Relaxed structures: La2ScAl3O9

Hydrostatic pressure was applied to La2ScAl3O9. The atoms and the lattice relaxed at each pressure.

La2ScAl3O9 (Cmmm), unstable to distortion according to a learned potential, relaxed in PBE (GPAW):
{"group": "Cmmm", "cell": {"a": 5.336, "b": 15.935, "c": 3.77}, "sites": [["Al", "2a", 0, 0, 0], ["Al", "4i", 0, 0.3362, 0], ["La", "4j", 0, 0.1635, 0.5], ["O", "2d", 0, 0, 0.5], ["O", "4e", 0.25, 0.25, 0], ["O", "4j", 0, 0.3414, 0.5], ["O", "8p", 0.2454, 0.4197, 0], ["Sc", "2c", 0, 0.5, 0.5]]}

La2ScAl3O9 (Cmmm), at 2 GPa, relaxed in PBE (GPAW):
{"group": "Cmmm", "cell": {"a": 5.318, "b": 15.883, "c": 3.757}, "sites": [["Al", "2a", 0, 0, 0], ["Al", "4i", 0, 0.3361, 0], ["La", "4j", 0, 0.1636, 0.5], ["O", "2d", 0, 0, 0.5], ["O", "4e", 0.25, 0.25, 0], ["O", "4j", 0, 0.3412, 0.5], ["O", "8p", 0.2451, 0.4198, 0], ["Sc", "2c", 0, 0.5, 0.5]]}

La2ScAl3O9 (Cmmm), at 4 GPa, relaxed in PBE (GPAW):
{"group": "Cmmm", "cell": {"a": 5.302, "b": 15.834, "c": 3.744}, "sites": [["Al", "2a", 0, 0, 0], ["Al", "4i", 0, 0.3361, 0], ["La", "4j", 0, 0.1637, 0.5], ["O", "2d", 0, 0, 0.5], ["O", "4e", 0.25, 0.25, 0], ["O", "4j", 0, 0.3411, 0.5], ["O", "8p", 0.2449, 0.4198, 0], ["Sc", "2c", 0, 0.5, 0.5]]}

La2ScAl3O9 (Cmmm), at 8 GPa, relaxed in PBE (GPAW):
{"group": "Cmmm", "cell": {"a": 5.27, "b": 15.74, "c": 3.721}, "sites": [["Al", "2a", 0, 0, 0], ["Al", "4i", 0, 0.336, 0], ["La", "4j", 0, 0.1638, 0.5], ["O", "2d", 0, 0, 0.5], ["O", "4e", 0.25, 0.25, 0], ["O", "4j", 0, 0.3408, 0.5], ["O", "8p", 0.2445, 0.4199, 0], ["Sc", "2c", 0, 0.5, 0.5]]}
